Relaxed structures: BaPt4B4

In BaPt4B4, one B atom in 12 was replaced by C, Al or Ga. All runs used one cell of 27 atoms, in which the atoms and the lattice relaxed.

BaPt4B4 (I4/m), relaxed in HSE06:
{"group": "I4/m", "cell": {"a": 8.492, "c": 3.499}, "sites": [["B", "8h", 0.1782, 0.2753, 0.5], ["Ba", "2a", 0, 0, 0], ["Pt", "8h", 0.0837, 0.6651, 0.5]]}

C substituting for B in BaPt4B4 (I4/m), 1 in 12, relaxed in r2SCAN:
27
Lattice="4.2491 -4.2063 5.3354 -4.2662 -4.2237 5.3354 -4.2662 -4.2237 -5.3354" pbc="T T T"
B -6.202 -6.95 -1.796
Ba -4.253 -4.251 -1.775
Ba -0.018 -8.416 0
Pt -5.016 -7 0
C -2.953 -6.498 0
Pt -1.484 -5.018 0
B -1.906 -2.788 0
Pt -5.705 -9.129 1.723
Pt -2.824 -7.692 1.706
B -6.202 -6.95 1.796
Pt 0.699 -5.57 1.797
Ba -4.253 -4.251 1.775
Pt -0.716 -2.845 1.767
B -1.422 -6.11 1.905
B -5.689 -10.334 3.431
Pt -3.567 -9.794 3.539
B -2.764 -6.564 3.526
B 1.914 -5.691 3.549
Pt -4.983 -7.068 3.569
Pt -1.439 -4.905 3.613
Pt 1.442 -3.468 3.629
B -2.405 -9.899 5.335
Pt -2.866 -7.72 5.335
B -1.482 -6.144 5.335
Pt 0.725 -5.633 5.335
B -2.764 -6.564 7.144
B 1.914 -5.691 7.122

C substituting for B in BaPt4B4 (I4/m), 1 in 12, relaxed in PBEsol:
27
Lattice="4.2171 -4.1772 5.3068 -4.2281 -4.1884 5.3068 -4.2281 -4.1884 -5.3068" pbc="T T T"
B -6.147 -6.886 -1.784
Ba -4.219 -4.213 -1.768
Pt -4.956 -6.947 0
C -2.901 -6.446 0
Pt -1.461 -4.968 0
B -1.894 -2.757 0
Pt -5.644 -9.049 1.718
Pt -2.806 -7.641 1.695
B -6.147 -6.886 1.784
Pt 0.691 -5.519 1.79
Ba -4.219 -4.213 1.768
Pt -0.7 -2.831 1.759
B -1.417 -6.067 1.883
B -5.645 -10.256 3.424
Pt -3.537 -9.708 3.517
Pt -4.928 -7.019 3.547
B -2.734 -6.508 3.509
B 1.907 -5.655 3.534
Pt -1.416 -4.86 3.588
Pt 1.422 -3.452 3.612
Ba -4.23 -12.543 5.307
B -2.376 -9.83 5.307
Pt -2.848 -7.667 5.307
B -1.473 -6.1 5.307
Pt 0.711 -5.586 5.307
B -2.734 -6.508 7.104
B 1.907 -5.655 7.08

C substituting for B in BaPt4B4 (I4/m), 1 in 12, relaxed in HSE06:
27
Lattice="4.2407 -4.2022 5.2769 -4.2603 -4.2221 5.2769 -4.2603 -4.2221 -5.2769" pbc="T T T"
B -6.193 -6.932 -1.771
Ba -4.248 -4.252 -1.757
Pt -4.996 -6.997 0
C -2.931 -6.487 0
Pt -1.471 -5.018 0
B -1.902 -2.757 0
Pt -5.696 -9.123 1.703
Pt -2.828 -7.683 1.682
Pt -0.72 -2.856 1.748
B -6.193 -6.932 1.771
Pt 0.697 -5.555 1.783
Ba -4.248 -4.252 1.757
B -1.436 -6.105 1.882
B -5.696 -10.328 3.395
Pt -3.563 -9.777 3.494
Pt -4.98 -7.079 3.529
B -2.741 -6.565 3.49
B 1.907 -5.707 3.515
Pt -1.435 -4.901 3.574
Pt 1.433 -3.461 3.595
Ba -4.277 -12.631 5.277
B -2.407 -9.919 5.277
Pt -2.874 -7.72 5.277
B -1.506 -6.141 5.277
Pt 0.717 -5.621 5.277
B 1.907 -5.707 7.039
B -2.741 -6.565 7.064

Al substituting for B in BaPt4B4 (I4/m), 1 in 12, relaxed in r2SCAN:
27
Lattice="4.2728 -4.2764 5.441 -4.2545 -4.2581 5.441 -4.2545 -4.2581 -5.441" pbc="T T T"
B -1.467 -6.178 -1.828
Pt -5.219 -7.151 0
Al -2.848 -6.723 0
Pt -1.304 -4.93 0
B -1.908 -2.762 0
Pt -5.628 -9.23 1.823
B -1.467 -6.178 1.828
Pt 0.719 -5.737 1.788
Pt -0.705 -2.83 1.783
B -6.181 -7.049 1.929
Pt -2.786 -7.885 2.053
Pt 1.469 -3.627 3.388
B -1.927 -2.791 3.512
Ba 0.022 -8.512 3.625
B 1.916 -5.793 3.599
Pt -1.374 -4.972 3.618
Pt -3.535 -9.995 3.653
Pt -4.959 -7.089 3.658
B -2.728 -6.565 3.696
B -2.371 -9.908 5.441
Pt -2.825 -7.764 5.441
B -1.427 -6.126 5.441
Pt 0.778 -5.627 5.441
Ba -4.252 -4.288 5.441
B -2.728 -6.565 7.186
Ba 0.022 -8.512 7.257
B 1.916 -5.793 7.283

Al substituting for B in BaPt4B4 (I4/m), 1 in 12, relaxed in PBEsol:
27
Lattice="4.2368 -4.2382 5.4124 -4.2287 -4.2302 5.4124 -4.2287 -4.2302 -5.4124" pbc="T T T"
B -1.464 -6.136 -1.821
Pt -5.167 -7.128 0
Al -2.822 -6.645 0
Pt -1.279 -4.874 0
B -1.897 -2.723 0
Pt -5.59 -9.164 1.816
B -1.464 -6.136 1.821
Pt 0.703 -5.686 1.781
Pt -0.696 -2.814 1.78
B -6.148 -7.003 1.904
Pt -2.789 -7.83 2.035
Pt 1.44 -3.599 3.377
B -1.919 -2.773 3.508
Pt -3.526 -9.917 3.632
Ba 0.01 -8.443 3.605
Pt -4.925 -7.045 3.632
B 1.895 -5.748 3.591
Pt -1.361 -4.934 3.596
B -2.72 -6.515 3.678
B -2.36 -9.863 5.412
Pt -2.821 -7.724 5.412
B -1.44 -6.089 5.412
Pt 0.747 -5.569 5.412
Ba -4.225 -4.257 5.412
B -2.72 -6.515 7.147
Ba 0.01 -8.443 7.22
B 1.895 -5.748 7.234

Al substituting for B in BaPt4B4 (I4/m), 1 in 12, relaxed in HSE06:
27
Lattice="4.2651 -4.2664 5.3839 -4.2592 -4.2605 5.3839 -4.2592 -4.2605 -5.3839" pbc="T T T"
B -1.486 -6.174 -1.818
Pt -5.201 -7.172 0
Al -2.844 -6.704 0
Pt -1.306 -4.926 0
B -1.914 -2.742 0
Ba -0.001 -0.032 0
Pt -5.63 -9.234 1.801
B -1.486 -6.174 1.818
Pt 0.71 -5.725 1.766
Pt -0.715 -2.836 1.767
B -6.185 -7.029 1.896
Pt -2.812 -7.878 2.033
Pt 1.447 -3.617 3.351
B -1.926 -2.768 3.488
Pt -3.55 -9.986 3.618
Ba 0.011 -8.502 3.582
Pt -4.975 -7.097 3.617
B 1.9 -5.796 3.564
Pt -1.371 -4.974 3.583
B -2.712 -6.569 3.663
B -2.375 -9.938 5.384
Pt -2.844 -7.774 5.384
B -1.467 -6.125 5.384
Pt 0.765 -5.605 5.384
B -2.712 -6.569 7.105
Ba 0.011 -8.502 7.186
B 1.9 -5.796 7.203

Ga substituting for B in BaPt4B4 (I4/m), 1 in 12, relaxed in r2SCAN:
27
Lattice="4.2747 -4.273 5.4416 -4.2695 -4.2678 5.4416 -4.2695 -4.2678 -5.4416" pbc="T T T"
B -1.449 -6.19 -1.836
Pt -5.263 -7.173 0
Ga -2.892 -6.667 0
Pt -1.276 -4.907 0
B -1.9 -2.758 0
Ba -0.012 -0.017 0
Pt -5.665 -9.251 1.82
B -1.449 -6.19 1.836
Pt 0.712 -5.736 1.805
Pt -0.709 -2.832 1.797
B -6.216 -7.073 1.924
Pt -2.785 -7.895 2.052
Pt 1.484 -3.627 3.39
B -1.946 -2.805 3.518
Pt -3.557 -10.003 3.636
Ba 0.011 -8.526 3.63
Pt -4.978 -7.099 3.645
B 1.918 -5.79 3.614
Pt -1.395 -4.983 3.622
B -2.747 -6.581 3.701
B -2.421 -9.943 5.442
Pt -2.847 -7.781 5.442
B -1.45 -6.142 5.442
Pt 0.76 -5.65 5.442
B -2.747 -6.581 7.183
Ba 0.011 -8.526 7.253
B 1.918 -5.79 7.269

Ga substituting for B in BaPt4B4 (I4/m), 1 in 12, relaxed in PBEsol:
27
Lattice="4.2374 -4.2346 5.4097 -4.2438 -4.241 5.4097 -4.2438 -4.241 -5.4097" pbc="T T T"
B -1.452 -6.152 -1.826
Pt -5.204 -7.155 0
Ga -2.867 -6.583 0
Pt -1.252 -4.852 0
B -1.889 -2.717 0
Ba -0.01 -0.016 0
Pt -5.627 -9.189 1.814
B -1.452 -6.152 1.826
Pt 0.696 -5.685 1.796
Pt -0.7 -2.816 1.793
B -6.181 -7.028 1.896
Pt -2.794 -7.843 2.027
Pt 1.45 -3.602 3.383
B -1.937 -2.787 3.514
Pt -3.548 -9.926 3.614
Ba -0.004 -8.454 3.605
Pt -4.943 -7.057 3.617
B 1.895 -5.746 3.602
Pt -1.383 -4.948 3.596
B -2.739 -6.534 3.675
B -2.406 -9.9 5.41
Pt -2.842 -7.741 5.41
B -1.461 -6.107 5.41
Pt 0.729 -5.588 5.41
B -2.739 -6.534 7.144
Ba -0.004 -8.454 7.214
B 1.895 -5.746 7.218

Ga substituting for B in BaPt4B4 (I4/m), 1 in 12, relaxed in HSE06:
27
Lattice="4.2652 -4.2646 5.3869 -4.2723 -4.2717 5.3869 -4.2723 -4.2717 -5.3869" pbc="T T T"
B -1.468 -6.191 -1.828
Pt -5.243 -7.198 0
Ga -2.885 -6.652 0
Pt -1.276 -4.905 0
B -1.905 -2.738 0
Ba -0.013 -0.018 0
Pt -5.664 -9.258 1.8
B -1.468 -6.191 1.828
Pt 0.702 -5.726 1.783
Pt -0.721 -2.839 1.781
B -6.217 -7.056 1.892
Pt -2.812 -7.893 2.035
Pt 1.46 -3.621 3.352
B -1.945 -2.785 3.495
Pt -3.57 -9.998 3.604
Ba 0 -8.515 3.587
Pt -4.993 -7.111 3.606
B 1.901 -5.795 3.578
Pt -1.392 -4.987 3.587
B -2.729 -6.588 3.668
B -2.424 -9.976 5.387
Pt -2.864 -7.792 5.387
B -1.487 -6.141 5.387
Pt 0.75 -5.625 5.387
B -2.729 -6.588 7.106
Ba 0 -8.515 7.186
B 1.901 -5.795 7.196
